Pb2SnHg2Se5 (R3m)

Pb2SnHg2Se5 was derived from Pb2SnHg2Te5 (R3m; itself made from Pb4SnTe5 by substitution) by replacing Te by Se.

The geometry is from r2SCAN (VASP, 450 eV cutoff) under symmetry constraints. Values from PBEsol (VASP) and the machine-learned potential SevenNet-l3i5 follow a separate relaxation.

Computing times, on virtual CPUs of a shared AMD EPYC server
Method | k-points | One run
r2SCAN (VASP) | 9×9×9 | 4 min on 8 CPUs
PBEsol (VASP) | 9×9×9 | 3.1 min on 4 CPUs
HSE06 (VASP) | 8×8×8 | 3 h on 16 CPUs
SevenNet-l3i5 | n/a | under 1 s on 1 CPU
One run is the wall time to compute the 10-atom cell from scratch, at fixed geometry with those k-points, plus any analysis of its bands, orbitals and charges, which differs between methods. HSE06 (VASP) takes its exact exchange from every second k-point along each axis.

A machine-learned potential finds that this structure, once disturbed, distorts and gains at least 45 meV per atom. The density of states is a broadened average over interpolated bands, and can be 20% or more from the value at the Fermi level itself.

The crystal is trigonal (R3m). Its primitive cell in fractional coordinates:
a, b, c = 4.233, 4.233, 17.304 Å; α, β, γ = 97.02°, 97.02°, 60°
Sn 0.0045 0.0045 0.0136
Se 0.7036 0.7036 0.1107
Se 0.4949 0.4949 0.4846
Se 0.0991 0.0991 0.2973
Se 0.3048 0.3048 0.9145
Se 0.8997 0.8997 0.699
Hg 0.7955 0.7955 0.3866
Hg 0.4016 0.4016 0.2048
Pb 0.6008 0.6008 0.8023
Pb 0.1955 0.1955 0.5865

Property | Method and value
Formation energy (eV/atom) | r2SCAN gives −0.397, PBEsol gives −0.347, SevenNet-l3i5 gives −0.334
Volume per atom (Å³) | r2SCAN gives 26.58, PBEsol gives 25.63, SevenNet-l3i5 gives 27.33
Density of states at E_F (states/eV per atom) | r2SCAN gives 0.13, PBEsol gives 0.15

It has no band gap in r2SCAN. It has none in HSE06 either.

At 0 K, SevenNet-l3i5 finds it unstable, with imaginary vibration at the zone centre (down to 54i cm⁻¹).